Computed properties of Pb2GeTe3 (Immm)

This crystal was built from Sn2GeTe3 (Immm) by replacing Sn by Pb.

How was it computed?
The geometry is from r2SCAN (VASP, 500 eV cutoff) under symmetry constraints. Single-point runs followed with the hybrid HSE06 (VASP). Values from PBEsol (VASP) and the machine-learned potential PET-MAD-S 1.6 follow a separate relaxation.

Computing times, on virtual CPUs of a shared AMD EPYC server
Method | k-points | One run
r2SCAN (VASP) | 8×8×8 | 4.5 min on 12 CPUs
PBEsol (VASP) | 8×8×8 | 3.1 min on 2 CPUs
MS2 (VASP) | 8×8×8 | 6.9 min on 1 CPU
HSE06 (VASP) | 5×5×5 | 42 min on 16 CPUs
PET-MAD-S 1.6 | n/a | under 1 s on 1 CPU
One run is the wall time to compute the 6-atom cell from scratch, at fixed geometry with those k-points, plus any analysis of its bands, orbitals and charges, which differs between methods.

A machine-learned potential finds that this structure, once disturbed, distorts and gains at least 15 meV per atom. Spin-orbit coupling is left out of the properties listed below, though the crystal holds Pb and Te.

Where are the atoms?
The crystal is orthorhombic, Immm (No. 71), with a = 4.467 Å, b = 6.368 Å, c = 13.555 Å. Its sites are Ge 2a (0, 0, 0); Pb 4i (0, 0, 0.3297); Te 2d (0, 1/2, 0), 4j (1/2, 0, 0.1510). Ge has 6 Te at 3.03 to 3.18 Å.

What does the calculation predict?
Property | Method and value
Band gap (eV) | r2SCAN gives 0.72, HSE06 gives 0.91, PBEsol gives 0.36
Formation energy (eV/atom) | r2SCAN gives −0.310, PBEsol gives −0.252, PET-MAD-S 1.6 gives −0.320
Volume per atom (Å³) | r2SCAN gives 32.13, PBEsol gives 30.83, PET-MAD-S 1.6 gives 32.41
Bulk modulus (GPa) | PET-MAD-S 1.6 gives 40
Harmonic-mean electron mass (m_e) | r2SCAN gives 0.126, PBEsol gives 0.113
Harmonic-mean hole mass (m_e) | PBEsol gives 0.33

In r2SCAN the valence edge is mainly Te p and Pb s.

What is known of its stability?
At 0 K, PET-MAD-S 1.6 finds it unstable, with imaginary vibration at the zone centre (down to 102i cm⁻¹).